Relaxed structures: KAgBiCl6

In KAgBiCl6, every Bi atom was replaced by P, As or Sb. Each began in the structure of KAgBiCl6, and the atoms and the lattice relaxed within its symmetry.

KAgBiCl6 (C2), relaxed in PBEsol (our DFT code):
{"group": "C2", "cell": {"a": 7.145, "b": 11.576, "c": 6.735, "beta": 94.05}, "sites": [["Ag", "2b", 0, 0.3261, 0.5], ["Bi", "2b", 0, 0.6678, 0.5], ["Cl", "4c", 0.1226, 0.4762, 0.7303], ["Cl", "4c", 0.1773, 0.8087, 0.7488], ["Cl", "4c", 0.1774, 0.1785, 0.6983], ["K", "2a", 0, 0.9996, 0]]}

KAgBiCl6 (C2), relaxed in r2SCAN+SOC (our DFT code):
{"group": "C2", "cell": {"a": 7.208, "b": 11.72, "c": 6.712, "beta": 94.11}, "sites": [["Ag", "2b", 0, 0.3262, 0.5], ["Bi", "2b", 0, 0.6679, 0.5], ["Cl", "4c", 0.1246, 0.4753, 0.7338], ["Cl", "4c", 0.1727, 0.809, 0.7484], ["Cl", "4c", 0.178, 0.1777, 0.7003], ["K", "2a", 0, 0.0022, 0]]}

KAgBiCl6 (C2), relaxed in HSE06 (our DFT code):
{"group": "C2", "cell": {"a": 7.301, "b": 11.773, "c": 6.855, "beta": 94.42}, "sites": [["Ag", "2b", 0, 0.3266, 0.5], ["Bi", "2b", 0, 0.6682, 0.5], ["Cl", "4c", 0.1247, 0.4752, 0.7266], ["Cl", "4c", 0.1645, 0.808, 0.745], ["Cl", "4c", 0.1807, 0.1788, 0.69], ["K", "2a", 0, 0.0016, 0]]}

KAgBiCl6 (C2), relaxed in LDA (CP2K):
{"group": "C2", "cell": {"a": 7.085, "b": 11.524, "c": 6.211, "beta": 94.34}, "sites": [["Ag", "2b", 0, 0.3264, 0.5], ["Bi", "2b", 0, 0.6664, 0.5], ["Cl", "4c", 0.1144, 0.4765, 0.7568], ["Cl", "4c", 0.1795, 0.1795, 0.7186], ["Cl", "4c", 0.1892, 0.8086, 0.7619], ["K", "2a", 0, 0.9985, 0]]}

KAgPCl6 (C2), unstable to distortion according to a learned potential, relaxed in PBEsol (our DFT code) (doubtful: two programs disagree under PBEsol):
{"group": "C2", "cell": {"a": 7.863, "b": 10.562, "c": 6.539, "beta": 115.25}, "sites": [["Ag", "2b", 0, 0.3155, 0.5], ["Cl", "4c", 0.1185, 0.7919, 0.7654], ["Cl", "4c", 0.1212, 0.4834, 0.7936], ["Cl", "4c", 0.2239, 0.1399, 0.5395], ["K", "2a", 0, 0.118, 0], ["P", "2b", 0, 0.6564, 0.5]]}

KAgPCl6 (C2), unstable to distortion according to a learned potential, relaxed in r2SCAN+SOC (our DFT code):
{"group": "C2", "cell": {"a": 7.839, "b": 10.744, "c": 6.391, "beta": 112.87}, "sites": [["Ag", "2b", 0, 0.319, 0.5], ["Cl", "4c", 0.1167, 0.7906, 0.7644], ["Cl", "4c", 0.1261, 0.4818, 0.802], ["Cl", "4c", 0.227, 0.1408, 0.5562], ["K", "2a", 0, 0.1156, 0], ["P", "2b", 0, 0.6593, 0.5]]}

KAgPCl6 (C2), unstable to distortion according to a learned potential, relaxed in LDA (CP2K) (doubtful: it relaxed to a cell whose proportions differ from the given one's by over 8%):
{"group": "C2", "cell": {"a": 7.699, "b": 10.311, "c": 5.806, "beta": 111.21}, "sites": [["Ag", "2b", 0, 0.3147, 0.5], ["Cl", "4c", 0.1245, 0.4841, 0.8138], ["Cl", "4c", 0.1289, 0.7975, 0.7834], ["Cl", "4c", 0.2324, 0.1389, 0.5891], ["K", "2a", 0, 0.1053, 0], ["P", "2b", 0, 0.6593, 0.5]]}

KAgAsCl6 (C2), relaxed in PBEsol (our DFT code):
{"group": "C2", "cell": {"a": 6.956, "b": 11.193, "c": 6.645, "beta": 94.78}, "sites": [["Ag", "2b", 0, 0.3277, 0.5], ["As", "2b", 0, 0.6681, 0.5], ["Cl", "4c", 0.1131, 0.4828, 0.7381], ["Cl", "4c", 0.1517, 0.8022, 0.7286], ["Cl", "4c", 0.1968, 0.1736, 0.6841], ["K", "2a", 0, 0.0075, 0]]}

KAgAsCl6 (C2), relaxed in r2SCAN+SOC (our DFT code):
{"group": "C2", "cell": {"a": 7.056, "b": 11.373, "c": 6.592, "beta": 95.07}, "sites": [["Ag", "2b", 0, 0.328, 0.5], ["As", "2b", 0, 0.6712, 0.5], ["Cl", "4c", 0.1159, 0.4794, 0.7448], ["Cl", "4c", 0.1455, 0.802, 0.7288], ["Cl", "4c", 0.1987, 0.1733, 0.6847], ["K", "2a", 0, 0.012, 0]]}

KAgAsCl6 (C2), relaxed in HSE06 (our DFT code):
{"group": "C2", "cell": {"a": 7.201, "b": 11.528, "c": 6.664, "beta": 95.97}, "sites": [["Ag", "2b", 0, 0.329, 0.5], ["As", "2b", 0, 0.6722, 0.5], ["Cl", "4c", 0.1192, 0.477, 0.7422], ["Cl", "4c", 0.1366, 0.7995, 0.7275], ["Cl", "4c", 0.2031, 0.1752, 0.6708], ["K", "2a", 0, 0.0156, 0]]}

KAgAsCl6 (C2), relaxed in LDA (CP2K):
{"group": "C2", "cell": {"a": 6.875, "b": 11.037, "c": 6.216, "beta": 95.27}, "sites": [["Ag", "2b", 0, 0.3269, 0.5], ["As", "2b", 0, 0.6667, 0.5], ["Cl", "4c", 0.1061, 0.485, 0.757], ["Cl", "4c", 0.1653, 0.802, 0.7438], ["Cl", "4c", 0.201, 0.1738, 0.7028], ["K", "2a", 0, 0.0053, 0]]}

KAgSbCl6 (started in C2), relaxed in PBEsol (our DFT code):
{"group": "P312", "cell": {"a": 6.833, "c": 6.676}, "sites": [["Ag", "1b", 0, 0, 0.5], ["Cl", "6l", 0.3517, 0.0443, 0.7187], ["K", "1c", "1/3", "2/3", 0], ["Sb", "1f", "2/3", "1/3", 0.5]]}

KAgSbCl6 (C2), relaxed in r2SCAN+SOC (our DFT code):
{"group": "C2", "cell": {"a": 6.902, "b": 11.954, "c": 6.665, "beta": 90.01}, "sites": [["Ag", "2b", 0, 0.6755, 0.5], ["Cl", "4c", 0.1331, 0.4974, 0.2799], ["Cl", "4c", 0.1661, 0.1981, 0.2798], ["Cl", "4c", 0.2006, 0.8311, 0.28], ["K", "2a", 0, 0.0089, 0], ["Sb", "2b", 0, 0.3422, 0.5]]}

KAgSbCl6 (C2), relaxed in HSE06 (our DFT code):
{"group": "C2", "cell": {"a": 6.968, "b": 12.071, "c": 6.783, "beta": 90.0}, "sites": [["Ag", "2b", 0, 0.6755, 0.5], ["Cl", "4c", 0.1327, 0.4948, 0.285], ["Cl", "4c", 0.1627, 0.1996, 0.2851], ["Cl", "4c", 0.2048, 0.8322, 0.2849], ["K", "2a", 0, 0.0089, 0], ["Sb", "2b", 0, 0.3422, 0.5]]}

KAgSbCl6 (C2), held on the lattice of KAgBiCl6, relaxed in r2SCAN (our DFT code):
{"group": "C2", "cell": {"a": 7.201, "b": 11.685, "c": 6.73, "beta": 93.97}, "sites": [["Ag", "2b", 0, 0.3189, 0.5], ["Cl", "4c", 0.1327, 0.4993, 0.724], ["Cl", "4c", 0.1698, 0.8059, 0.721], ["Cl", "4c", 0.2165, 0.1665, 0.7071], ["K", "2a", 0, 0.9982, 0], ["Sb", "2b", 0, 0.6597, 0.5]]}

KAgSbCl6 (C2), held on the lattice of KAgBiCl6, relaxed in PBEsol (our DFT code):
{"group": "C2", "cell": {"a": 7.146, "b": 11.576, "c": 6.734, "beta": 94.05}, "sites": [["Ag", "2b", 0, 0.323, 0.5], ["Cl", "4c", 0.1251, 0.4946, 0.7285], ["Cl", "4c", 0.1671, 0.8049, 0.7257], ["Cl", "4c", 0.206, 0.1693, 0.694], ["K", "2a", 0, 0.0003, 0], ["Sb", "2b", 0, 0.6596, 0.5]]}

KAgSbCl6 (C2), held on the lattice of KAgBiCl6, relaxed in r2SCAN+SOC (our DFT code):
{"group": "C2", "cell": {"a": 7.209, "b": 11.721, "c": 6.71, "beta": 94.11}, "sites": [["Ag", "2b", 0, 0.3196, 0.5], ["Cl", "4c", 0.1315, 0.4993, 0.7254], ["Cl", "4c", 0.1694, 0.8054, 0.7222], ["Cl", "4c", 0.2159, 0.1666, 0.7058], ["K", "2a", 0, 0.9985, 0], ["Sb", "2b", 0, 0.6597, 0.5]]}

KAgSbCl6 (C2), held on the lattice of KAgBiCl6, relaxed in HSE06 (our DFT code):
{"group": "C2", "cell": {"a": 7.303, "b": 11.772, "c": 6.86, "beta": 94.45}, "sites": [["Ag", "2b", 0, 0.3192, 0.5], ["Cl", "4c", 0.132, 0.5015, 0.7197], ["Cl", "4c", 0.1641, 0.8042, 0.718], ["Cl", "4c", 0.2209, 0.166, 0.6988], ["K", "2a", 0, 0.9976, 0], ["Sb", "2b", 0, 0.66, 0.5]]}

KAgSbCl6 (C2), held on the lattice of KAgBiCl6, relaxed in LDA (CP2K) (doubtful: this method may have relaxed the cell to another structure than the given one):
{"group": "C2", "cell": {"a": 7.084, "b": 11.524, "c": 6.21, "beta": 94.31}, "sites": [["Ag", "2b", 0, 0.3275, 0.5], ["Cl", "4c", 0.1137, 0.4811, 0.7571], ["Cl", "4c", 0.1761, 0.8044, 0.7538], ["Cl", "4c", 0.1895, 0.1784, 0.7103], ["K", "2a", 0, 0.0015, 0], ["Sb", "2b", 0, 0.6636, 0.5]]}
